Crystal record: LuLiSSe (R-3m)

LuLiSSe was derived from YAgSSe (R-3m) by replacing Y by Lu, then replacing Ag by Li.

We optimised the atoms and lattice with plane-wave r2SCAN in our DFT code, keeping the symmetry. We then ran the hybrid HSE06 (our DFT code) on the result. For comparison we relaxed it with PBEsol (our DFT code) and the machine-learned potential PET-OMAD-S.

Computing times, on virtual CPUs of a shared Intel Xeon server
Method | k-points | One run
r2SCAN (our DFT code) | 6×6×6 | 48 s on 1 CPU
PBEsol (our DFT code) | 6×6×6 | 24 s on 1 CPU
r2SCAN+D4 (our DFT code) | 6×6×6 | 98 s on 1 CPU
TASK (VASP) | 6×6×6 | not given
HSE06 (our DFT code) | 4×4×4 | 61 s on 2 CPUs
r2SCANh (our DFT code) | 4×4×4 | 65 s on 2 CPUs
PET-OMAD-S | n/a | under 1 s on 1 CPU
One run is the wall time to compute the 8-atom cell from scratch, at fixed geometry with those k-points, plus any analysis of its bands, orbitals and charges, which differs between methods.

The formation energy's elemental references include the S8 molecule.

data_LuLiSSe
_symmetry_space_group_name_H-M 'R-3m'
_symmetry_Int_Tables_number 166
_cell_length_a 4.265
_cell_length_b 4.265
_cell_length_c 32.397
_cell_angle_alpha 90
_cell_angle_beta 90
_cell_angle_gamma 120
loop_
_atom_site_label
_atom_site_fract_x
_atom_site_fract_y
_atom_site_fract_z
S1 0 0 0.3018
Se1 0 0 0.114
Lu1 0 0 0.3904
Li1 0 0 0.1943

Li has 4 Se at 2.59 to 2.60 Å; Lu has 4 S at 2.60 to 2.87 and 3 Se at 3.08 Å.

Property | Method and value
Band gap (eV) | r2SCAN gives 2.53, HSE06 gives 3.01, PBEsol gives 1.99
Formation energy (eV/atom) | r2SCAN gives −1.885, PBEsol gives −1.657, PET-OMAD-S gives −1.539
Volume per atom (Å³) | r2SCAN gives 21.26, PBEsol gives 20.64, PET-OMAD-S gives 20.75
Mean static permittivity | r2SCAN gives 14.5, PBEsol gives 14.9
Bulk modulus (GPa) | PBEsol gives 57
Harmonic-mean electron mass (m_e) | r2SCAN gives 0.766, PBEsol gives 0.696
Harmonic-mean hole mass (m_e) | r2SCAN gives 0.58, PBEsol gives 0.58

In r2SCAN the gap is indirect; the valence edge is mainly S p and Se p; the conduction edge is mainly Lu d and Lu s.

At 0 K, r2SCAN finds no imaginary vibration at the zone centre, though PET-OMAD-S finds almost no stiffness against one strain.